Relaxed structures: Zn4SSe2Te

In Zn4SSe2Te, one S atom in 4 was replaced by O or As. All runs used one cell of 32 atoms, in which the atoms and the lattice relaxed.

O substituting for S in Zn4SSe2Te (R3m), 1 in 4, relaxed in r2SCAN:
{"group": "R3m", "cell": {"a": 8.023, "c": 39.158}, "sites": [["O", "3a", 0, 0, 0.1881], ["S", "9b", 0.0002, 0.5001, 0.1868], ["Se", "3a", 0, 0, 0.442], ["Se", "3a", 0, 0, 0.9328], ["Se", "9b", 0.0055, 0.5027, 0.9317], ["Se", "9b", 0.1699, 0.3397, 0.7768], ["Te", "3a", 0, 0, 0.6892], ["Te", "9b", 0.1667, 0.3334, 0.0213], ["Zn", "3a", 0, 0, 0.2396], ["Zn", "3a", 0, 0, 0.505], ["Zn", "3a", 0, 0, 0.7579], ["Zn", "3a", 0, 0, 0.9943], ["Zn", "9b", 0.0001, 0.5001, 0.994], ["Zn", "9b", 0.0013, 0.5006, 0.2458], ["Zn", "9b", 0.1672, 0.3345, 0.088], ["Zn", "9b", 0.1845, 0.369, 0.8393]]}

O substituting for S in Zn4SSe2Te (R3m), 1 in 4, relaxed in PBEsol:
{"group": "R3m", "cell": {"a": 7.968, "c": 38.976}, "sites": [["O", "3a", 0, 0, 0.8121], ["S", "9b", 0.0001, 0.5001, 0.8134], ["Se", "3a", 0, 0, 0.0673], ["Se", "3a", 0, 0, 0.5579], ["Se", "9b", 0.0061, 0.503, 0.5565], ["Se", "9b", 0.1694, 0.3388, 0.4016], ["Te", "3a", 0, 0, 0.3107], ["Te", "9b", 0.0001, 0.5001, 0.3118], ["Zn", "3a", 0, 0, 0.0059], ["Zn", "3a", 0, 0, 0.2421], ["Zn", "3a", 0, 0, 0.4949], ["Zn", "3a", 0, 0, 0.7605], ["Zn", "9b", 0, 0.5, 0.0062], ["Zn", "9b", 0.0009, 0.5005, 0.2452], ["Zn", "9b", 0.0352, 0.5176, 0.4939], ["Zn", "9b", 0.1674, 0.3347, 0.0877]]}

O substituting for S in Zn4SSe2Te (R3m), 1 in 4, relaxed in r2SCAN+D3(BJ):
{"group": "R3m", "cell": {"a": 7.977, "c": 38.951}, "sites": [["O", "3a", 0, 0, 0.812], ["S", "9b", 0.0003, 0.5001, 0.8133], ["Se", "3a", 0, 0, 0.0672], ["Se", "3a", 0, 0, 0.558], ["Se", "9b", 0.0064, 0.5032, 0.5565], ["Se", "9b", 0.1694, 0.3388, 0.4016], ["Te", "3a", 0, 0, 0.3107], ["Te", "9b", 0.0001, 0.5001, 0.312], ["Zn", "3a", 0, 0, 0.0057], ["Zn", "3a", 0, 0, 0.242], ["Zn", "3a", 0, 0, 0.495], ["Zn", "3a", 0, 0, 0.7604], ["Zn", "9b", 0.0001, 0.5001, 0.006], ["Zn", "9b", 0.001, 0.5005, 0.2453], ["Zn", "9b", 0.0357, 0.5178, 0.4939], ["Zn", "9b", 0.1673, 0.3345, 0.0876]]}

O substituting for S in Zn4SSe2Te (R3m), 1 in 4, relaxed in HSE06:
{"group": "R3m", "cell": {"a": 8.064, "c": 39.419}, "sites": [["O", "3a", 0, 0, 0.8119], ["S", "9b", 0.1668, 0.3336, 0.1465], ["Se", "3a", 0, 0, 0.0671], ["Se", "3a", 0, 0, 0.5581], ["Se", "9b", 0.0063, 0.5032, 0.5566], ["Se", "9b", 0.1695, 0.339, 0.4016], ["Te", "3a", 0, 0, 0.3108], ["Te", "9b", 0.0001, 0.5, 0.312], ["Zn", "3a", 0, 0, 0.0056], ["Zn", "3a", 0, 0, 0.2422], ["Zn", "3a", 0, 0, 0.4951], ["Zn", "3a", 0, 0, 0.7606], ["Zn", "9b", 0.0012, 0.5006, 0.2454], ["Zn", "9b", 0.0355, 0.5178, 0.4942], ["Zn", "9b", 0.1668, 0.3335, 0.3392], ["Zn", "9b", 0.1673, 0.3347, 0.0875]]}

As substituting for S in Zn4SSe2Te (R3m), 1 in 4, spin-polarized, relaxed in r2SCAN:
{"group": "R3m", "cell": {"a": 8.062, "c": 40.011}, "sites": [["As", "3a", 0, 0, 0.813], ["S", "9b", 0.0001, 0.5, 0.8129], ["Se", "3a", 0, 0, 0.0671], ["Se", "3a", 0, 0, 0.558], ["Se", "9b", 0.0019, 0.501, 0.0661], ["Se", "9b", 0.1683, 0.3366, 0.892], ["Te", "3a", 0, 0, 0.3115], ["Te", "9b", 0.1668, 0.3337, 0.6446], ["Zn", "3a", 0, 0, 0.0068], ["Zn", "3a", 0, 0, 0.2453], ["Zn", "3a", 0, 0, 0.4956], ["Zn", "3a", 0, 0, 0.7542], ["Zn", "9b", 0.0005, 0.5002, 0.0063], ["Zn", "9b", 0.0019, 0.5009, 0.4956], ["Zn", "9b", 0.1674, 0.3348, 0.5773], ["Zn", "9b", 0.1674, 0.3348, 0.0881]]}

As substituting for S in Zn4SSe2Te (R3m), 1 in 4, spin-polarized, relaxed in PBEsol:
{"group": "R3m", "cell": {"a": 8.007, "c": 39.766}, "sites": [["As", "3a", 0, 0, 0.8133], ["S", "9b", 0.0002, 0.5001, 0.813], ["Se", "3a", 0, 0, 0.0672], ["Se", "3a", 0, 0, 0.558], ["Se", "9b", 0.0017, 0.5008, 0.0662], ["Se", "9b", 0.1684, 0.3368, 0.8918], ["Te", "3a", 0, 0, 0.3114], ["Te", "9b", 0.1669, 0.3338, 0.6444], ["Zn", "3a", 0, 0, 0.0068], ["Zn", "3a", 0, 0, 0.2454], ["Zn", "3a", 0, 0, 0.4955], ["Zn", "3a", 0, 0, 0.7542], ["Zn", "9b", 0.0004, 0.5002, 0.0063], ["Zn", "9b", 0.0008, 0.5004, 0.4955], ["Zn", "9b", 0.1674, 0.3348, 0.0881], ["Zn", "9b", 0.1675, 0.335, 0.5774]]}

As substituting for S in Zn4SSe2Te (R3m), 1 in 4, spin-polarized, relaxed in r2SCAN+D3(BJ):
{"group": "R3m", "cell": {"a": 8.015, "c": 39.786}, "sites": [["As", "3a", 0, 0, 0.8131], ["S", "9b", 0.0002, 0.5001, 0.813], ["Se", "3a", 0, 0, 0.0672], ["Se", "3a", 0, 0, 0.558], ["Se", "9b", 0.0019, 0.5009, 0.0661], ["Se", "9b", 0.1683, 0.3367, 0.8919], ["Te", "3a", 0, 0, 0.3114], ["Te", "9b", 0.1669, 0.3338, 0.6445], ["Zn", "3a", 0, 0, 0.0068], ["Zn", "3a", 0, 0, 0.2453], ["Zn", "3a", 0, 0, 0.4956], ["Zn", "3a", 0, 0, 0.7542], ["Zn", "9b", 0.0004, 0.5002, 0.0063], ["Zn", "9b", 0.0014, 0.5007, 0.4956], ["Zn", "9b", 0.1674, 0.3348, 0.0881], ["Zn", "9b", 0.1674, 0.3348, 0.5773]]}
